Crystal record: Al2SnI4Br2 (P1)

Al2SnI4Br2 was modelled from Ga2SnI6 (R3) by replacing Ga by Al, then replacing 33.3% of the I by Br in an ordered pattern.

Structure relaxed by HSE06+D3 in the program VASP. Also run on that structure: G0W0@PBEsol (VASP).

Computing times, on virtual CPUs of a shared Intel Xeon server
Method | k-points | One run
HSE06+D3 (VASP) | 2×2×2 | 5.8 min on 6 CPUs
r2SCAN+D3(BJ) (VASP) | 4×4×4 | 3.8 min on 6 CPUs
r2SCAN (VASP) | 4×4×4 | 5.8 min on 4 CPUs
Hartree-Fock (VASP) | 2×2×2 | 4.1 min on 12 CPUs
G0W0@PBEsol (VASP) | 3×3×3 | 54 min on 16 CPUs
evGW0@r2SCAN (VASP) | 2×2×2 | 40 min on 16 CPUs
One run is the wall time to compute the 9-atom cell from scratch, at fixed geometry with those k-points, plus any analysis of its bands, orbitals and charges, which differs between methods. Semilocal runs correct the energies, forces and stresses of HSE06+D3 (VASP) for a coarse k-mesh, and a single run's time leaves them out.

The G0W0@PBEsol k-mesh misses a band edge, which was reached by a step of 0.14 eV along the r2SCAN+D3(BJ) bands. Spin-orbit coupling is left out of the properties listed below, though the crystal holds I. HSE06+D3 (VASP): In tests on layered crystals, this functional mostly had a layer's own lattice within 1%, but put the layers 2 to 3% too far apart. The HSE06+D3 k-mesh is coarse, which can put its gap about 0.1 eV off.

The crystal is triclinic (P1). Its primitive cell in fractional coordinates:
a, b, c = 9.418, 8.934, 8.909 Å; α, β, γ = 47.75°, 47.47°, 46.18°
Al 0.9963 0.9952 0.0194
Al 0.9245 0.8768 0.8991
Sn 0.6117 0.6308 0.6135
I 0.3705 0.7455 0.0307
I 0.006 0.3846 0.6956
I 0.5538 0.2085 0.861
I 0.8549 0.522 0.1951
Br 0.7357 0.0421 0.3534
Br 0.1803 0.8285 0.566

Band gap (eV): HSE06+D3 gives 3.00, G0W0@PBEsol gives 3.54
Volume per atom (Å³): HSE06+D3 gives 40.88

In HSE06+D3 the gap is indirect; the valence edge is mainly I p and Br p. The self-consistent evGW0@r2SCAN in the program VASP gives a band gap of 3.96 eV. Hartree-Fock typically makes a semiconductor's gap 5.9 eV too wide. Hartree-Fock in the program VASP disagrees on the band gap, giving 8.34 eV. Rev-vdW-DF2 in the program VASP disagrees on the band gap, giving 2.10 eV. The machine-learned potential PET-OMAD-S+D3(BJ) has no result, as it relaxes the crystal to another structure.